Relaxed structures from a DFT study of interstitial As in Sc2O3 (Ia-3)

They can include metastable forms and reference structures, such as a clean host or a free molecule. Learned potentials proposed many of the starting structures, and made any amorphous part.

A periodic cell (AsO96Sc64, charge +3), relaxed in r2SCAN:
161
Lattice="-9.8336 -9.8336 0 -9.8336 0 -9.8336 0 -9.8336 -9.8336" pbc="T T T"
O -11.211 -11.136 -18.708
O -13.792 -13.373 -18.365
O -16.034 -15.679 -18.26
Sc -12.617 -14.772 -17.19
Sc -11.936 -9.868 -17.192
Sc -14.715 -12.309 -16.853
Sc -9.871 -7.417 -16.872
O -16.036 -13.829 -16.138
O -13.447 -10.793 -16.128
O -8.541 -8.855 -16.135
O -15.698 -18.261 -16.029
O -13.794 -16.161 -16.025
O -10.755 -11.241 -16.018
O -13.342 -13.483 -15.673
O -11.221 -8.548 -15.672
O -18.298 -16.021 -15.484
Sc -17.166 -12.629 -14.788
Sc -12.269 -16.88 -14.736
Sc -14.729 -14.769 -14.742
Sc -12.273 -11.966 -14.73
Sc -14.731 -9.851 -14.735
Sc -9.826 -9.854 -14.732
Sc -4.958 -9.79 -14.75
Sc -7.334 -7.792 -14.694
As -9.545 -5.205 -14.463
O -13.351 -18.381 -13.802
O -16.123 -16.066 -13.802
O -11.207 -13.483 -13.776
O -8.428 -11.139 -13.804
O -13.343 -8.55 -13.822
O -15.729 -13.366 -13.457
O -13.803 -11.239 -13.451
O -10.566 -6.285 -13.48
O -10.757 -16.165 -13.435
O -18.396 -14.018 -13.381
O -8.886 -8.461 -13.436
O -13.444 -15.698 -13.344
O -8.518 -13.827 -13.334
O -11.107 -10.789 -13.34
O -6.202 -8.9 -13.333
Sc -14.721 -17.215 -12.635
Sc -9.819 -12.314 -12.621
Sc -16.792 -14.807 -12.251
Sc -11.932 -14.765 -12.269
Sc -12.631 -9.851 -12.289
Sc -7.718 -9.863 -12.286
Sc -11.954 -4.879 -12.25
Sc -2.826 -9.792 -12.234
Sc -9.819 -17.225 -11.925
Sc -14.751 -12.292 -11.945
Sc -4.91 -12.306 -11.904
Sc -9.777 -7.416 -11.876
O -11.112 -18.734 -11.202
O -8.542 -15.691 -11.179
O -13.463 -13.812 -11.228
O -16.038 -10.785 -11.215
O -6.184 -10.774 -11.221
O -11.112 -8.885 -11.239
O -8.517 -5.865 -11.206
O -18.737 -11.24 -11.118
O -8.883 -11.232 -11.119
O -13.798 -8.453 -11.122
O -3.975 -8.447 -11.102
O -5.849 -6.334 -11.119
O -10.754 -3.529 -11.119
O -10.77 -13.366 -11.049
O -16.156 -13.471 -10.781
O -6.284 -13.471 -10.766
O -13.351 -11.132 -10.759
O -3.505 -11.135 -10.751
O -8.415 -8.549 -10.768
O -11.218 -6.209 -10.813
O -11.212 -16.051 -10.726
Sc -7.317 -11.924 -9.875
Sc -9.833 -9.792 -9.877
Sc -4.959 -4.918 -9.875
Sc -7.358 -16.867 -9.816
Sc -9.832 -14.776 -9.815
Sc -12.311 -12.632 -9.826
Sc -17.206 -11.953 -9.816
Sc -4.896 -9.854 -9.813
Sc -14.751 -9.833 -9.835
Sc -2.444 -7.764 -9.828
Sc -12.291 -7.722 -9.836
Sc -7.369 -7.032 -9.806
Sc -14.732 -4.933 -9.814
Sc -9.815 -4.925 -9.813
Sc -12.274 -2.815 -9.798
Sc -9.817 -0.019 -9.816
O -3.6 -6.271 -8.987
O -8.42 -13.443 -8.948
O -11.2 -11.094 -8.931
O -6.303 -8.566 -8.893
O -16.132 -8.546 -8.881
O -13.345 -6.217 -8.886
O -8.424 -3.643 -8.878
O -13.848 -13.384 -8.573
O -8.872 -16.117 -8.456
O -15.676 -11.232 -8.535
O -5.834 -11.244 -8.532
O -8.479 -10.68 -8.517
O -0.922 -8.456 -8.527
O -10.773 -8.439 -8.547
O -8.887 -6.324 -8.529
O -13.453 -8.909 -8.435
O -3.616 -8.917 -8.423
O -6.202 -5.866 -8.435
O -11.101 -3.994 -8.426
O -8.534 -0.949 -8.428
O -11.127 -13.758 -8.242
Sc -9.697 -12.13 -7.921
Sc -14.733 -7.379 -7.715
Sc -4.958 -7.433 -7.744
Sc -9.813 -2.478 -7.7
Sc -3.003 -5.053 -7.537
Sc -7.703 -14.687 -7.423
Sc -16.862 -9.832 -7.375
Sc -11.952 -9.84 -7.395
Sc -6.986 -9.839 -7.361
Sc -7.704 -4.931 -7.354
Sc -9.818 -7.397 -7.016
Sc -4.91 -2.438 -7.035
O -1.413 -5.885 -6.438
O -8.864 -13.228 -6.331
O -13.489 -10.736 -6.283
O -8.532 -8.941 -6.296
O -11.1 -5.89 -6.291
O -6.133 -3.978 -6.3
O -10.824 -11.425 -6.21
O -5.849 -8.464 -6.196
O -4.031 -6.33 -6.224
O -8.86 -3.543 -6.184
Sc -10.936 -13.647 -6.02
O -11.216 -8.617 -5.855
O -3.326 -3.624 -5.909
O -6.311 -1.287 -5.856
O -6.294 -11.14 -5.839
O -8.418 -6.232 -5.841
Sc -2.506 -7.047 -4.981
Sc -9.807 -9.853 -4.917
Sc -7.358 -7.742 -4.903
Sc -9.811 -4.939 -4.894
Sc -4.898 -4.918 -4.891
Sc -7.353 -2.818 -4.902
Sc -12.454 -11.746 -4.781
O -8.467 -11.212 -3.955
O -6.262 -6.207 -3.976
O -1.521 -3.502 -3.948
O -8.894 -8.488 -3.627
O -3.538 -5.879 -3.551
O -5.808 -3.538 -3.616
O -4.07 -1.316 -3.564
O -11.14 -10.718 -3.505
O -6.193 -8.905 -3.508
Sc -9.897 -12.244 -2.787
Sc -4.898 -7.392 -2.8
Sc -7.716 -9.852 -2.442
Sc -7.007 -4.931 -2.442
O -3.61 -3.995 -1.378
O -5.843 -6.326 -1.276
O -8.423 -8.558 -0.929

A periodic cell (AsO96Sc64, charge +5), relaxed in r2SCAN:
161
Lattice="-9.8336 -9.8336 0 -9.8336 0 -9.8336 0 -9.8336 -9.8336" pbc="T T T"
O -11.553 -11.178 -18.488
O -16.021 -15.643 -18.297
O -13.571 -13.033 -18.321
As -12.291 -12.292 -17.208
Sc -9.796 -7.351 -16.836
O -13.404 -11.012 -16.465
O -15.696 -18.256 -16.052
O -16.013 -13.863 -16.13
O -11.012 -11.55 -16.096
O -8.562 -8.939 -16.12
O -13.797 -16.147 -16.035
O -13.031 -13.405 -15.929
O -18.265 -16.054 -15.683
O -11.212 -8.569 -15.637
Sc -7.365 -7.74 -14.756
Sc -12.265 -16.898 -14.71
Sc -14.802 -14.841 -14.701
Sc -17.232 -12.664 -14.713
Sc -9.784 -9.783 -14.66
Sc -9.83 -4.919 -14.747
Sc -12.296 -12.002 -14.444
O -13.38 -8.563 -13.857
O -13.365 -18.374 -13.817
O -16.138 -16.042 -13.823
O -8.447 -11.121 -13.811
O -11.234 -13.497 -13.746
O -10.765 -16.145 -13.462
O -15.645 -13.38 -13.478
O -13.864 -11.214 -13.488
O -8.907 -8.446 -13.459
O -13.463 -15.689 -13.365
O -8.545 -13.819 -13.354
O -11.117 -10.785 -13.352
O -6.213 -8.887 -13.361
O -10.766 -6.317 -13.446
O -18.363 -13.817 -13.348
Sc -14.757 -17.225 -12.632
Sc -9.793 -12.318 -12.601
Sc -16.842 -14.743 -12.281
Sc -12.663 -9.796 -12.269
Sc -7.714 -9.826 -12.276
Sc -2.796 -9.809 -12.341
Sc -11.919 -4.953 -12.315
Sc -11.952 -14.774 -12.243
Sc -9.825 -17.192 -11.952
Sc -4.956 -12.265 -11.982
Sc -14.764 -12.295 -11.92
Sc -9.839 -7.386 -11.927
O -11.12 -18.727 -11.219
O -8.536 -15.696 -11.222
O -13.467 -13.799 -11.234
O -16.053 -10.766 -11.235
O -6.204 -10.765 -11.228
O -11.135 -8.886 -11.243
O -8.541 -5.844 -11.222
O -10.765 -13.364 -11.101
O -18.772 -11.203 -11.105
O -8.899 -11.218 -11.126
O -13.816 -8.432 -11.138
O -3.983 -8.438 -11.122
O -5.861 -6.306 -11.129
O -10.719 -3.536 -11.096
O -11.217 -16.042 -10.767
O -6.302 -13.462 -10.772
O -16.159 -13.447 -10.779
O -13.364 -11.109 -10.794
O -3.514 -11.087 -10.837
O -8.443 -8.537 -10.78
O -11.202 -6.187 -10.728
Sc -7.423 -11.953 -9.857
Sc -17.185 -11.919 -9.87
Sc -4.939 -9.811 -9.856
Sc -2.483 -7.684 -9.873
Sc -9.742 -4.966 -9.885
Sc -7.385 -16.842 -9.827
Sc -14.741 -14.739 -9.832
Sc -9.835 -14.741 -9.822
Sc -12.288 -12.628 -9.825
Sc -14.753 -9.829 -9.837
Sc -9.845 -9.835 -9.825
Sc -12.288 -7.746 -9.848
Sc -7.358 -7.036 -9.841
O -8.433 -13.466 -8.882
O -11.236 -11.114 -8.892
O -16.152 -8.529 -8.9
O -6.312 -8.545 -8.901
O -13.37 -6.179 -8.947
O -3.531 -6.185 -8.902
O -8.435 -3.632 -8.881
O -13.809 -13.347 -8.552
O -15.711 -11.218 -8.557
O -5.92 -11.235 -8.58
O -10.785 -8.432 -8.55
O -8.887 -16.16 -8.532
O -0.952 -8.436 -8.549
O -8.895 -6.303 -8.547
O -8.571 -0.886 -8.453
O -11.115 -13.807 -8.431
O -8.564 -10.765 -8.448
O -13.475 -8.872 -8.448
O -3.663 -8.83 -8.431
O -6.209 -5.85 -8.449
O -11.178 -3.737 -8.117
Sc -9.841 -12.287 -7.712
Sc -14.787 -7.398 -7.747
Sc -4.941 -7.326 -7.714
Sc -9.526 -2.454 -7.664
Sc -7.746 -14.764 -7.379
Sc -16.838 -9.818 -7.371
Sc -11.955 -9.84 -7.371
Sc -7.065 -9.793 -7.401
Sc -2.169 -9.526 -7.37
Sc -12.58 -5.223 -7.38
Sc -2.796 -4.909 -7.379
Sc -7.684 -4.957 -7.349
Sc -5.222 -12.296 -7.085
Sc -9.809 -7.423 -7.036
Sc -4.909 -2.461 -7.038
O -13.469 -10.774 -6.319
O -8.54 -8.9 -6.301
O -11.085 -5.92 -6.319
O -1.276 -5.876 -6.302
O -6.185 -3.984 -6.302
O -8.873 -13.365 -6.193
O -10.775 -11.235 -6.197
O -5.854 -8.447 -6.203
O -3.964 -6.317 -6.201
O -8.829 -3.515 -6.169
O -6.314 -11.118 -5.868
O -3.514 -3.635 -5.859
O -6.317 -1.283 -5.868
O -11.218 -8.564 -5.849
O -8.437 -6.205 -5.849
Sc -12.296 -11.954 -4.925
Sc -14.749 -9.842 -4.928
Sc -9.842 -9.844 -4.918
Sc -5.007 -9.785 -4.865
Sc -7.39 -7.715 -4.909
Sc -2.462 -7.004 -4.902
Sc -9.809 -4.94 -4.893
Sc -4.905 -4.915 -4.926
Sc -7.326 -2.797 -4.892
O -8.424 -11.135 -3.97
O -6.306 -6.213 -3.97
O -1.385 -3.64 -3.956
O -8.888 -8.444 -3.621
O -5.85 -3.532 -3.624
O -3.986 -1.385 -3.648
O -11.116 -10.784 -3.516
O -6.208 -8.906 -3.528
O -3.614 -5.864 -3.507
Sc -9.819 -12.287 -2.829
Sc -4.91 -7.365 -2.823
Sc -7.74 -9.84 -2.469
Sc -7.034 -4.924 -2.474
O -3.632 -3.965 -1.398
O -5.841 -6.304 -1.291
O -8.444 -8.541 -0.927
Sc -2.453 -2.748 -0.306
Sc -4.965 -4.967 -0.089
Sc -9.781 -9.742 -0.049

A periodic cell (AsO96Sc64, charge -2, atomic moments summing to 0.7 μB), relaxed in r2SCAN:
161
Lattice="-9.8336 -9.8336 0 -9.8336 0 -9.8336 0 -9.8336 -9.8336" pbc="T T T"
O -11.277 -11.156 -18.537
O -13.832 -13.361 -18.356
O -16.048 -15.7 -18.282
Sc -12.637 -14.716 -17.251
Sc -11.958 -9.832 -17.178
Sc -14.751 -12.301 -16.86
Sc -9.826 -7.45 -16.931
O -15.733 -18.241 -16.055
O -13.817 -16.127 -16.063
O -16.048 -13.812 -16.144
O -13.473 -10.785 -16.129
O -8.557 -8.944 -16.13
O -10.757 -11.252 -15.973
O -18.197 -16.111 -15.774
O -13.353 -13.464 -15.68
O -11.218 -8.571 -15.67
Sc -12.304 -16.841 -14.759
Sc -14.762 -14.744 -14.759
Sc -9.834 -14.736 -14.749
Sc -17.26 -12.641 -14.727
Sc -12.291 -11.95 -14.742
Sc -14.746 -9.851 -14.746
Sc -9.837 -9.846 -14.732
Sc -4.984 -9.746 -14.727
Sc -7.374 -7.743 -14.743
Sc -9.674 -5.092 -14.742
O -13.39 -18.324 -13.856
O -16.151 -16.037 -13.805
O -11.219 -13.455 -13.806
O -8.431 -11.133 -13.791
O -13.346 -8.588 -13.825
O -10.777 -16.121 -13.472
O -15.702 -13.345 -13.46
O -13.806 -11.247 -13.454
O -13.465 -15.656 -13.359
O -18.392 -13.85 -13.368
O -8.877 -8.46 -13.449
O -10.744 -6.446 -13.405
O -8.538 -13.815 -13.344
O -11.118 -10.784 -13.333
O -6.221 -8.866 -13.33
Sc -14.714 -17.207 -12.632
Sc -9.827 -12.294 -12.638
Sc -16.858 -14.74 -12.286
Sc -11.938 -14.735 -12.292
Sc -12.636 -9.849 -12.296
Sc -7.73 -9.848 -12.278
Sc -2.73 -9.929 -12.13
Sc -12.047 -5.174 -12.061
Sc -9.821 -17.177 -11.958
Sc -14.746 -12.293 -11.939
Sc -4.924 -12.267 -11.915
Sc -9.79 -7.427 -11.893
O -11.149 -18.522 -11.253
O -8.54 -15.671 -11.226
O -13.451 -13.805 -11.224
O -18.546 -11.282 -11.157
O -6.257 -10.757 -11.207
O -15.984 -10.748 -11.246
O -11.111 -8.948 -11.217
O -8.492 -5.901 -11.217
O -10.684 -3.807 -11.215
O -10.768 -13.334 -11.121
O -8.904 -11.238 -11.109
O -13.802 -8.454 -11.129
O -3.975 -8.449 -11.096
O -5.812 -6.299 -11.104
O -11.237 -15.965 -10.755
O -16.121 -13.463 -10.764
O -6.32 -13.452 -10.762
O -13.349 -11.124 -10.763
O -8.403 -8.573 -10.738
O -3.75 -11.161 -10.633
O -11.131 -6.339 -10.637
Sc -12.169 -2.722 -9.977
Sc -7.402 -16.891 -9.857
Sc -14.724 -14.736 -9.816
Sc -9.832 -14.735 -9.838
Sc -4.923 -14.719 -9.804
Sc -12.287 -12.635 -9.831
Sc -17.187 -11.948 -9.824
Sc -7.378 -11.931 -9.815
Sc -9.814 -9.854 -9.825
Sc -14.754 -9.835 -9.842
Sc -4.958 -9.801 -9.803
Sc -12.295 -7.774 -9.826
Sc -2.451 -7.679 -9.812
Sc -7.332 -7.019 -9.819
Sc -9.779 -4.944 -9.817
O -8.439 -13.456 -8.895
O -11.225 -11.112 -8.923
O -16.153 -8.551 -8.906
O -13.358 -6.205 -8.924
O -8.403 -3.638 -8.866
O -6.315 -8.51 -8.837
O -3.493 -6.162 -8.843
O -8.902 -16.153 -8.581
O -15.697 -11.209 -8.555
O -0.957 -8.495 -8.582
O -10.745 -8.431 -8.559
O -13.806 -13.328 -8.545
O -5.885 -11.214 -8.515
O -13.469 -8.866 -8.468
O -8.829 -6.323 -8.524
O -11.099 -3.976 -8.491
O -8.58 -0.955 -8.48
O -11.111 -13.791 -8.432
O -8.545 -10.774 -8.416
O -3.642 -8.855 -8.404
O -6.169 -5.83 -8.422
Sc -9.837 -12.293 -7.695
Sc -14.762 -7.359 -7.737
Sc -4.888 -7.338 -7.68
Sc -9.832 -2.456 -7.698
Sc -7.717 -14.751 -7.405
Sc -16.902 -9.839 -7.404
Sc -11.916 -9.76 -7.446
Sc -7.014 -9.822 -7.357
Sc -7.69 -4.903 -7.35
Sc -2.758 -4.878 -7.329
Sc -9.825 -7.326 -7.034
Sc -4.947 -2.42 -7.036
O -13.57 -10.602 -6.42
O -8.508 -8.819 -6.354
O -1.227 -5.974 -6.381
O -10.75 -11.091 -6.306
O -11.111 -5.804 -6.326
O -6.178 -3.977 -6.27
O -8.882 -13.404 -6.212
O -5.814 -8.427 -6.184
O -3.941 -6.24 -6.152
O -8.871 -3.514 -6.187
O -11.224 -8.477 -5.91
O -3.559 -3.486 -5.915
O -6.349 -1.272 -5.863
O -6.333 -11.116 -5.834
O -8.435 -6.175 -5.841
Sc -12.385 -11.445 -5.014
Sc -9.776 -9.763 -4.976
Sc -7.347 -7.686 -4.926
Sc -2.42 -7.034 -4.889
Sc -7.362 -2.811 -4.902
Sc -4.835 -4.861 -4.833
As -1.871 -3.771 -4.269
O -8.494 -11.106 -3.985
O -6.295 -6.179 -3.98
O -11.162 -10.496 -3.736
O -8.854 -8.389 -3.656
O -5.85 -3.51 -3.605
O -4.059 -1.259 -3.582
O -6.21 -8.91 -3.547
O -3.673 -6.005 -3.423
Sc -4.954 -7.426 -2.791
Sc -9.986 -12.136 -2.69
Sc -7.709 -9.832 -2.471
Sc -7.013 -4.916 -2.446
O -1.384 -1.376 -1.379
O -5.872 -6.324 -1.282
O -3.635 -3.999 -1.345
O -8.47 -8.575 -0.974
Sc -0.177 -0.167 -0.165

A periodic cell (AsO96Sc64, atomic moments summing to 0.7 μB), relaxed in r2SCAN:
161
Lattice="-9.8336 -9.8336 0 -9.8336 0 -9.8336 0 -9.8336 -9.8336" pbc="T T T"
Sc -19.649 -19.659 -19.648
O -11.211 -11.126 -18.727
O -13.801 -13.372 -18.39
O -16.005 -15.678 -18.337
Sc -12.63 -14.767 -17.214
Sc -11.922 -9.845 -17.196
Sc -14.726 -12.299 -16.856
Sc -9.766 -7.375 -16.846
O -16.006 -13.788 -16.152
O -13.793 -16.166 -16.051
O -13.452 -10.777 -16.133
O -8.546 -8.952 -16.105
O -15.67 -18.309 -16.04
O -17.846 -16.144 -16.004
O -10.777 -11.265 -16.033
O -13.327 -13.478 -15.703
O -11.221 -8.573 -15.682
Sc -12.284 -16.873 -14.754
Sc -14.74 -14.773 -14.764
Sc -17.204 -12.637 -14.715
Sc -12.291 -11.964 -14.743
Sc -14.756 -9.855 -14.748
Sc -9.839 -9.876 -14.733
Sc -4.946 -9.812 -14.746
Sc -7.375 -7.777 -14.694
As -9.251 -5.936 -14.31
O -13.352 -18.383 -13.812
O -16.062 -16.073 -13.821
O -11.218 -13.485 -13.8
O -8.433 -11.188 -13.811
O -13.374 -8.561 -13.825
O -10.766 -16.157 -13.461
O -15.636 -13.388 -13.485
O -13.814 -11.232 -13.458
O -13.432 -15.701 -13.361
O -8.537 -13.843 -13.36
O -8.931 -8.619 -13.381
O -10.943 -6.487 -13.382
O -11.129 -10.813 -13.338
O -6.198 -8.915 -13.333
O -18.259 -13.551 -13.161
Sc -14.732 -17.207 -12.641
Sc -9.829 -12.322 -12.636
Sc -16.897 -14.787 -12.339
Sc -11.941 -14.764 -12.289
Sc -7.72 -9.889 -12.291
Sc -12.641 -9.845 -12.296
Sc -2.813 -9.81 -12.266
Sc -11.938 -4.935 -12.282
Sc -14.762 -12.311 -11.956
Sc -9.83 -17.208 -11.941
Sc -4.903 -12.309 -11.928
Sc -9.79 -7.412 -11.908
O -11.115 -18.727 -11.211
O -8.549 -15.679 -11.235
O -13.466 -13.818 -11.237
O -16.043 -10.776 -11.237
O -6.176 -10.79 -11.22
O -11.125 -8.908 -11.221
O -8.541 -5.864 -11.17
O -10.793 -13.354 -11.086
O -18.733 -11.194 -11.113
O -8.89 -11.245 -11.125
O -13.812 -8.447 -11.132
O -3.966 -8.448 -11.108
O -5.87 -6.337 -11.131
O -10.768 -3.535 -11.114
O -11.23 -16.044 -10.76
O -16.154 -13.472 -10.795
O -6.287 -13.472 -10.78
O -13.36 -11.13 -10.767
O -3.505 -11.133 -10.766
O -8.419 -8.565 -10.755
O -11.214 -6.212 -10.749
Sc -7.376 -16.853 -9.85
Sc -17.213 -11.953 -9.853
Sc -7.338 -11.932 -9.864
Sc -9.831 -9.81 -9.867
Sc -14.717 -4.937 -9.859
Sc -4.97 -4.928 -9.897
Sc -9.837 -14.761 -9.828
Sc -12.314 -12.638 -9.835
Sc -14.765 -9.832 -9.846
Sc -4.898 -9.847 -9.827
Sc -12.291 -7.734 -9.839
Sc -2.437 -7.749 -9.82
Sc -7.378 -7.033 -9.825
Sc -9.825 -4.923 -9.824
Sc -12.272 -2.815 -9.825
O -8.454 -13.424 -8.982
O -3.588 -6.247 -8.975
O -11.222 -11.105 -8.923
O -6.303 -8.566 -8.899
O -16.154 -8.545 -8.894
O -13.35 -6.223 -8.899
O -8.427 -3.635 -8.888
O -8.907 -16.124 -8.594
O -13.85 -13.367 -8.585
O -15.683 -11.234 -8.548
O -5.841 -11.239 -8.54
O -8.509 -10.717 -8.491
O -10.775 -8.448 -8.549
O -0.909 -8.444 -8.522
O -8.893 -6.321 -8.527
O -6.214 -5.863 -8.45
O -13.466 -8.912 -8.442
O -3.614 -8.91 -8.429
O -11.111 -3.981 -8.428
O -8.534 -0.949 -8.439
O -11.113 -13.787 -8.294
Sc -9.767 -12.186 -7.863
Sc -4.949 -7.412 -7.754
Sc -14.767 -7.381 -7.722
Sc -9.821 -2.468 -7.719
Sc -7.63 -14.692 -7.464
Sc -2.964 -4.99 -7.505
Sc -16.857 -9.841 -7.365
Sc -11.955 -9.843 -7.393
Sc -7.004 -9.845 -7.365
Sc -7.718 -4.928 -7.374
Sc -9.829 -7.39 -7.029
Sc -4.913 -2.451 -7.04
O -1.428 -5.933 -6.489
O -8.829 -13.269 -6.313
O -13.477 -10.764 -6.303
O -8.544 -8.911 -6.32
O -11.111 -5.878 -6.311
O -6.16 -3.98 -6.326
O -10.785 -11.374 -6.194
O -5.858 -8.456 -6.211
O -4.049 -6.32 -6.239
O -8.876 -3.542 -6.204
O -11.237 -8.588 -5.878
O -8.434 -6.218 -5.856
O -3.376 -3.657 -5.882
O -6.305 -1.308 -5.857
O -6.3 -11.127 -5.846
Sc -10.609 -13.992 -5.729
Sc -2.514 -7.083 -4.972
Sc -12.387 -11.825 -4.854
Sc -9.828 -9.839 -4.919
Sc -7.374 -7.732 -4.923
Sc -9.828 -4.934 -4.917
Sc -4.904 -4.925 -4.914
Sc -7.364 -2.833 -4.919
O -8.442 -11.06 -4.01
O -6.305 -6.204 -3.999
O -1.47 -3.561 -3.938
O -8.905 -8.429 -3.64
O -5.833 -3.531 -3.632
O -4.025 -1.359 -3.598
O -11.146 -10.718 -3.536
O -6.211 -8.892 -3.528
O -3.64 -5.856 -3.546
Sc -9.831 -12.259 -2.775
Sc -4.92 -7.382 -2.823
Sc -7.729 -9.822 -2.466
Sc -7.016 -4.926 -2.466
O -3.607 -3.993 -1.407
O -5.852 -6.32 -1.314
O -8.435 -8.534 -0.948

A periodic cell (AsO96Sc64, charge +2, atomic moments summing to 0.7 μB), relaxed in r2SCAN:
161
Lattice="-9.8336 -9.8336 0 -9.8336 0 -9.8336 0 -9.8336 -9.8336" pbc="T T T"
O -11.211 -11.133 -18.713
O -13.797 -13.373 -18.367
O -16.029 -15.689 -18.272
Sc -12.622 -14.769 -17.194
Sc -11.934 -9.859 -17.194
Sc -14.724 -12.306 -16.851
Sc -9.834 -7.413 -16.879
O -16.031 -13.817 -16.132
O -13.45 -10.787 -16.127
O -8.541 -8.906 -16.133
O -15.686 -18.28 -16.03
O -13.795 -16.162 -16.027
O -10.762 -11.245 -16.021
O -18.177 -16.085 -15.737
O -13.337 -13.479 -15.679
O -11.215 -8.552 -15.683
Sc -17.17 -12.622 -14.75
Sc -12.274 -16.878 -14.738
Sc -14.729 -14.764 -14.746
Sc -12.277 -11.961 -14.731
Sc -9.829 -9.854 -14.736
Sc -14.737 -9.848 -14.735
Sc -4.947 -9.805 -14.742
Sc -7.337 -7.785 -14.721
As -9.301 -5.449 -14.218
O -13.354 -18.382 -13.802
O -16.125 -16.053 -13.812
O -11.211 -13.479 -13.778
O -8.427 -11.138 -13.802
O -13.355 -8.555 -13.812
O -15.677 -13.367 -13.457
O -10.761 -16.158 -13.442
O -13.801 -11.233 -13.446
O -8.896 -8.459 -13.447
O -10.82 -6.406 -13.416
O -13.445 -15.699 -13.344
O -18.333 -13.765 -13.26
O -8.525 -13.823 -13.341
O -11.11 -10.787 -13.338
O -6.199 -8.899 -13.339
Sc -14.729 -17.212 -12.635
Sc -9.821 -12.309 -12.621
Sc -16.798 -14.779 -12.253
Sc -11.933 -14.763 -12.27
Sc -7.718 -9.854 -12.289
Sc -12.631 -9.843 -12.286
Sc -11.961 -4.916 -12.253
Sc -2.821 -9.804 -12.247
Sc -9.823 -17.219 -11.93
Sc -14.739 -12.294 -11.938
Sc -4.911 -12.306 -11.908
Sc -9.804 -7.413 -11.882
O -11.114 -18.733 -11.208
O -8.542 -15.688 -11.203
O -13.455 -13.814 -11.219
O -16.031 -10.783 -11.217
O -6.189 -10.774 -11.222
O -11.114 -8.896 -11.219
O -8.53 -5.855 -11.208
O -10.772 -13.36 -11.055
O -18.728 -11.229 -11.112
O -8.884 -11.23 -11.118
O -13.8 -8.451 -11.115
O -3.974 -8.445 -11.107
O -5.85 -6.328 -11.116
O -10.765 -3.533 -11.113
O -16.136 -13.469 -10.769
O -6.29 -13.468 -10.766
O -13.343 -11.133 -10.753
O -3.509 -11.132 -10.752
O -8.422 -8.551 -10.768
O -11.216 -6.209 -10.761
O -11.215 -16.047 -10.736
Sc -7.329 -11.928 -9.862
Sc -9.825 -9.803 -9.861
Sc -4.944 -4.924 -9.863
Sc -7.361 -16.868 -9.829
Sc -9.821 -14.771 -9.817
Sc -12.3 -12.636 -9.817
Sc -17.203 -11.952 -9.823
Sc -14.751 -9.833 -9.834
Sc -4.902 -9.848 -9.818
Sc -2.443 -7.758 -9.829
Sc -12.289 -7.728 -9.824
Sc -7.372 -7.031 -9.813
Sc -14.735 -4.931 -9.819
Sc -9.82 -4.921 -9.813
Sc -12.277 -2.816 -9.806
Sc -9.818 -0.013 -9.819
O -3.578 -6.258 -8.965
O -8.425 -13.443 -8.936
O -11.2 -11.106 -8.911
O -16.134 -8.551 -8.883
O -6.306 -8.56 -8.891
O -13.351 -6.221 -8.883
O -8.422 -3.64 -8.879
O -13.828 -13.384 -8.56
O -8.884 -16.135 -8.526
O -15.67 -11.239 -8.533
O -5.836 -11.239 -8.534
O -8.492 -10.702 -8.495
O -0.923 -8.456 -8.535
O -10.771 -8.448 -8.538
O -8.886 -6.324 -8.529
O -13.452 -8.914 -8.427
O -3.618 -8.915 -8.427
O -6.202 -5.864 -8.437
O -11.105 -3.987 -8.421
O -8.53 -0.951 -8.434
O -11.098 -13.784 -8.233
Sc -9.724 -12.163 -7.875
Sc -14.74 -7.381 -7.715
Sc -4.946 -7.42 -7.738
Sc -9.815 -2.473 -7.705
Sc -2.959 -5.027 -7.503
Sc -7.692 -14.72 -7.414
Sc -16.855 -9.843 -7.372
Sc -11.947 -9.848 -7.384
Sc -6.992 -9.838 -7.36
Sc -7.705 -4.929 -7.358
Sc -9.82 -7.396 -7.017
Sc -4.902 -2.449 -7.03
O -1.369 -5.9 -6.395
O -8.849 -13.271 -6.285
O -13.476 -10.755 -6.282
O -8.536 -8.931 -6.299
O -11.104 -5.887 -6.294
O -6.14 -3.977 -6.306
O -10.798 -11.433 -6.181
O -5.85 -8.458 -6.197
O -4.02 -6.325 -6.224
O -8.862 -3.539 -6.188
Sc -10.782 -13.801 -5.864
O -11.223 -8.61 -5.856
O -3.317 -3.652 -5.881
O -6.302 -1.294 -5.853
O -6.294 -11.132 -5.839
O -8.425 -6.224 -5.845
Sc -9.813 -9.85 -4.905
Sc -7.364 -7.737 -4.906
Sc -2.497 -7.058 -4.947
Sc -9.817 -4.933 -4.9
Sc -4.9 -4.928 -4.896
Sc -7.354 -2.817 -4.903
Sc -12.42 -11.791 -4.807
O -8.449 -11.142 -3.967
O -6.287 -6.206 -3.978
O -1.478 -3.546 -3.932
O -8.896 -8.464 -3.627
O -5.818 -3.534 -3.62
O -4.048 -1.338 -3.576
O -11.141 -10.729 -3.509
O -6.2 -8.901 -3.513
O -3.608 -5.867 -3.532
Sc -9.863 -12.253 -2.775
Sc -4.911 -7.388 -2.799
Sc -7.715 -9.839 -2.445
Sc -7.011 -4.926 -2.447
O -3.618 -3.994 -1.377
O -5.847 -6.321 -1.282
O -8.428 -8.551 -0.932
